Relaxed structures: WMoO6

A uniaxial stress strained WMoO6 along [100]. Positive strain is tensile. Indices refer to the conventional cell of the ordered crystal (P21). The atoms and the rest of the lattice relaxed, so that the only stress is the imposed one.

WMoO6 (P21), +1% uniaxial strain along [100], relaxed in PBEsol (VASP):
{"group": "P2_1", "cell": {"a": 3.939, "b": 7.578, "c": 7.391, "beta": 90.01}, "sites": [["Mo", "2a", 0.072, 0.2821, 0.503], ["O", "2a", 0.0016, 0.7157, 0.7456], ["O", "2a", 0.0022, 0.2808, 0.7511], ["O", "2a", 0.0049, 0.4887, 0.032], ["O", "2a", 0.01, 0.5086, 0.4665], ["O", "2a", 0.4893, 0.2363, 0.0009], ["O", "2a", 0.4902, 0.7634, 0.4992], ["W", "2a", 0.0602, 0.7243, 0.9959]]}

WMoO6 (P21), +2% uniaxial strain along [100], relaxed in PBEsol (VASP):
{"group": "P2_1", "cell": {"a": 3.978, "b": 7.55, "c": 7.374, "beta": 90.0}, "sites": [["Mo", "2a", 0.0756, 0.7189, 0.4991], ["O", "2a", 0.001, 0.2855, 0.254], ["O", "2a", 0.0019, 0.7186, 0.2493], ["O", "2a", 0.0047, 0.5115, 0.9668], ["O", "2a", 0.0104, 0.4912, 0.5345], ["O", "2a", 0.4908, 0.7644, 0.9993], ["O", "2a", 0.4916, 0.2358, 0.5005], ["W", "2a", 0.0647, 0.2742, 0.0022]]}

WMoO6 (P21), +3% uniaxial strain along [100], relaxed in PBEsol (VASP):
{"group": "P2_1", "cell": {"a": 4.017, "b": 7.515, "c": 7.364, "beta": 90.01}, "sites": [["Mo", "2a", 0.0787, 0.7204, 0.4991], ["O", "2a", 0.0009, 0.2872, 0.2542], ["O", "2a", 0.0021, 0.7175, 0.2492], ["O", "2a", 0.0043, 0.5112, 0.9655], ["O", "2a", 0.0105, 0.4915, 0.5359], ["O", "2a", 0.4925, 0.7642, 0.9989], ["O", "2a", 0.4934, 0.2358, 0.5007], ["W", "2a", 0.0687, 0.2723, 0.0024]]}

WMoO6 (P21), +3% uniaxial strain along [100], other dimensions held, relaxed in PBEsol (VASP):
{"group": "P2_1", "cell": {"a": 4.017, "b": 7.602, "c": 7.427, "beta": 90.02}, "sites": [["Mo", "2a", 0.0769, 0.2807, 0.5006], ["O", "2a", 0.0001, 0.2328, 0.2527], ["O", "2a", 0.0016, 0.2631, 0.7496], ["O", "2a", 0.005, 0.4885, 0.015], ["O", "2a", 0.0105, 0.5089, 0.4844], ["O", "2a", 0.4942, 0.2351, 0.0004], ["O", "2a", 0.4951, 0.7651, 0.4996], ["W", "2a", 0.0665, 0.7258, 0.9988]]}
